Relaxed structures from a DFT study of InP (F-43m) with O on 3.12% of the P sites (6.1×10²⁰ cm⁻³); periodic array of neutral dopants, at the undoped r2SCAN+rVV10 lattice

They can include metastable forms, forms that only their symmetry keeps from distorting, and reference structures, such as a clean host or a free molecule. Many lattices were held, and may come from another functional.

A doped cell (32 In, 1 O and 31 P atoms), relaxed in r2SCAN on the undoped crystal's lattice:
64
Lattice="11.7714 0 0 0 11.7714 0 0 0 11.7714" pbc="T T T"
P 1.471 1.471 1.471
P 7.357 1.471 1.471
P 4.409 4.409 1.475
P 10.305 4.409 1.468
P 1.471 7.357 1.471
P 7.357 7.357 1.471
P 4.409 10.305 1.468
P 10.305 10.305 1.475
In 2.943 0 2.949
In 0 2.943 2.949
In 8.83 5.884 2.944
In 5.884 8.83 2.944
In 8.851 0.009 2.965
In 5.863 2.934 2.965
In 2.934 5.863 2.965
In 0.009 8.851 2.965
P 7.353 4.409 4.419
P 4.409 7.353 4.419
P 10.305 7.361 4.419
P 7.361 10.305 4.419
P 4.365 1.474 4.464
P 10.349 1.469 4.464
P 1.474 4.365 4.464
P 1.469 10.349 4.464
In 5.88 0 5.886
In 8.834 2.943 5.886
In 0 5.88 5.886
In 5.863 5.863 5.894
In 2.943 8.834 5.886
In 8.851 8.851 5.894
In 0.141 0.141 6.027
In 2.802 2.802 6.027
O 1.471 1.471 7.357
P 7.357 1.471 7.357
P 4.365 4.365 7.355
P 10.349 4.365 7.36
P 1.471 7.357 7.357
P 7.357 7.357 7.357
P 4.365 10.349 7.36
P 10.349 10.349 7.355
In 2.802 0.141 8.687
In 0.141 2.802 8.687
In 8.834 0 8.828
In 5.88 2.943 8.828
In 2.943 5.88 8.828
In 8.851 5.863 8.82
In 0 8.834 8.828
In 5.863 8.851 8.82
P 4.365 1.469 10.25
P 10.349 1.474 10.25
P 1.469 4.365 10.25
P 7.361 4.409 10.295
P 4.409 7.361 10.295
P 10.305 7.353 10.295
P 1.474 10.349 10.25
P 7.353 10.305 10.295
In 5.863 0.009 11.749
In 8.851 2.934 11.749
In 0.009 5.863 11.749
In 2.934 8.851 11.749
In 0 0 11.766
In 2.943 2.943 11.766
In 5.884 5.884 11.77
In 8.83 8.83 11.77
